Relaxed structures: HgFeC4N4S4

The amount of B in HgFeC4N4S4 was varied, by putting it in place of one C atom in cells of 28 and 14 atoms. In each cell the atoms and the lattice relaxed.

HgFeC4N4S4 (I-4), spin-polarized, relaxed in r2SCAN:
{"group": "I-4", "cell": {"a": 11.254, "c": 4.467}, "sites": [["C", "8g", 0.074, 0.7253, 0.8856], ["Fe", "2c", 0, 0.5, 0.25], ["Hg", "2a", 0, 0, 0], ["N", "8g", 0.0439, 0.6404, 0.0162], ["S", "8g", 0.1184, 0.8416, 0.6982]]}

B substituting for C in HgFeC4N4S4 (I-4), 12.5% B, spin-polarized, relaxed in r2SCAN:
28
Lattice="5.558 -5.5748 2.325 -5.5818 -5.6021 2.3142 -0.0069 0.0238 -9.2254" pbc="T T T"
N -1.45 -5.056 -7.063
Hg -5.518 -5.513 -6.724
C 2.475 -6.396 -6.44
B -2.479 -4.731 -6.364
S 1.277 -1.744 -5.986
S 3.75 -6.914 -5.576
S -3.829 -4.26 -5.398
C -0.837 -8.111 -5.126
C 0.806 -3.05 -5.125
N -0.512 -7.153 -4.54
N 0.494 -3.998 -4.517
Fe -0.027 -5.58 -3.494
N 1.512 -6.095 -2.408
N -1.55 -5.064 -2.386
Hg -5.582 -5.589 -2.225
C 2.455 -6.423 -1.8
C -2.5 -4.741 -1.785
S 1.263 -1.754 -1.369
S -1.462 -9.391 -1.233
S 3.749 -6.898 -0.926
S -3.802 -4.269 -0.921
C -0.879 -8.077 -0.478
C 0.82 -3.079 -0.546
N 0.528 -4.054 0.035
N -0.473 -7.114 0.051
Fe -0.04 -5.554 1.145
N 1.542 -6.075 2.178
S -1.309 -9.458 3.275

B substituting for C in HgFeC4N4S4 (I-4), 12.5% B, spin-polarized, relaxed in PBEsol:
28
Lattice="5.508 -5.5117 2.3995 -5.5182 -5.5157 2.4114 0.0123 0.0045 -9.6123" pbc="T T T"
N -1.387 -5.038 -7.388
Hg -5.4 -5.447 -7.037
C 2.492 -6.276 -6.745
B -2.4 -4.759 -6.635
S 1.172 -1.78 -6.234
S 3.749 -6.744 -5.82
S -3.727 -4.345 -5.6
C -0.743 -7.983 -5.322
C 0.742 -3.065 -5.32
N -0.469 -7.023 -4.694
N 0.461 -4.009 -4.673
Fe -0.016 -5.522 -3.615
N 1.484 -5.983 -2.532
N -1.512 -5.056 -2.527
Hg 5.502 -5.503 -2.432
C 2.433 -6.277 -1.897
C -2.462 -4.76 -1.895
S 1.133 -1.723 -1.448
S -1.338 -9.248 -1.339
S 3.724 -6.705 -0.996
S -3.753 -4.322 -0.996
C 0.742 -3.032 -0.563
C -0.811 -7.956 -0.496
N -0.441 -7.004 0.092
N 0.488 -4.001 0.061
Fe -0.009 -5.478 1.188
N 1.549 -5.974 2.211
S -1.161 -9.304 3.415

B substituting for C in HgFeC4N4S4 (I-4), 25% B, spin-polarized, relaxed in r2SCAN:
14
Lattice="-0.019 0.024 -4.7335 -5.5224 5.5112 -2.4178 5.5705 5.5786 -2.3721" pbc="T T T"
N -1.408 6.065 -7.297
Hg -5.47 5.596 -6.967
C 2.48 4.746 -6.673
B -2.444 6.38 -6.6
S 1.243 9.34 -6.196
S 3.737 4.248 -5.773
S -3.795 6.834 -5.628
C -0.846 3.077 -5.258
C 0.836 8.033 -5.324
N -0.437 4.035 -4.721
N 0.573 7.075 -4.704
Fe -0.007 5.572 -3.608
N 1.574 5.057 -2.574
S -1.4 1.737 -1.28

B substituting for C in HgFeC4N4S4 (I-4), 25% B, spin-polarized, relaxed in PBEsol:
14
Lattice="-0.0014 -0.0095 -4.9111 -5.4462 5.4534 -2.4495 5.5092 5.5187 -2.4423" pbc="T T T"
Hg -5.356 5.506 -7.205
C 2.48 4.714 -6.904
B -2.372 6.21 -6.819
S 1.144 9.249 -6.352
S 3.721 4.28 -5.945
S -3.691 6.626 -5.78
C -0.776 3.027 -5.404
C 0.759 7.949 -5.45
N -0.411 3.987 -4.824
N 0.515 6.989 -4.81
Fe 0.016 5.492 -3.713
N 1.564 5.015 -2.674
N -1.356 5.933 -2.661
S -1.286 1.728 -1.311
